NbMo (Imm2)

The starting structure is that of Mo (Im-3m), with 1/2 of the Mo replaced by Nb in one ordered arrangement.

Method
VASP relaxed the cell in r2SCAN, with PBE PAW potentials (Nb_sv, Mo_sv), a 450 eV cutoff, Gaussian smearing of 0.1 eV. A copy was also relaxed with PBEsol (Quantum ESPRESSO) and the machine-learned potential PET-OMAD-S.

Computing times, on virtual CPUs of a shared AMD EPYC server
Method | k-points | One run
r2SCAN (VASP) | 12×12×12 | not given
PBEsol (Quantum ESPRESSO) | 12×12×12 | 7.6 min on 16 CPUs
TPSS (VASP) | 12×12×12 | not given
PET-OMAD-S | n/a | under 1 s on 1 CPU
One run is the wall time to compute the 8-atom cell from scratch, at fixed geometry with those k-points, plus any analysis of its bands, orbitals and charges, which differs between methods.

The density of states is a broadened average over interpolated bands, and can be 20% or more from the value at the Fermi level itself.

Properties
Property | r2SCAN | PBEsol | PET-OMAD-S
Formation energy (eV/atom) | −0.107 | −0.102 | −0.082
Volume per atom (Å³) | 16.70 | 16.26 | 16.33
Bulk modulus (GPa) | n/a | n/a | 201
Density of states at E_F (states/eV per atom) | 0.61 | 0.61 | n/a

It has no band gap in r2SCAN, and the states at the Fermi level are mainly Mo d and Nb d.

Experiment
A sample of this composition has been made, with a cell that fits Im-3m (Goud, 2023).

Stability
At 0 K, PET-OMAD-S finds no imaginary vibration in a supercell of 64 atoms. In r2SCAN another structure, of space group Pm-3m, lies 31 meV/atom lower.

Structure
{"space_group": "Imm2 (No. 44)", "abc_angstrom": [3.217, 4.568, 18.18], "angles": [90, 90, 90], "sites": [["Nb", "2b", 0, 0.5, 0.1249], ["Nb", "2b", 0, 0.5, 0.3757], ["Nb", "2b", 0.5, 0, 0.121], ["Nb", "2a", 0, 0, 0.2528], ["Mo", "2a", 0, 0, 0.9995], ["Mo", "2a", 0, 0, 0.4971], ["Mo", "2a", 0, 0, 0.7507], ["Mo", "2b", 0.5, 0, 0.3783]]}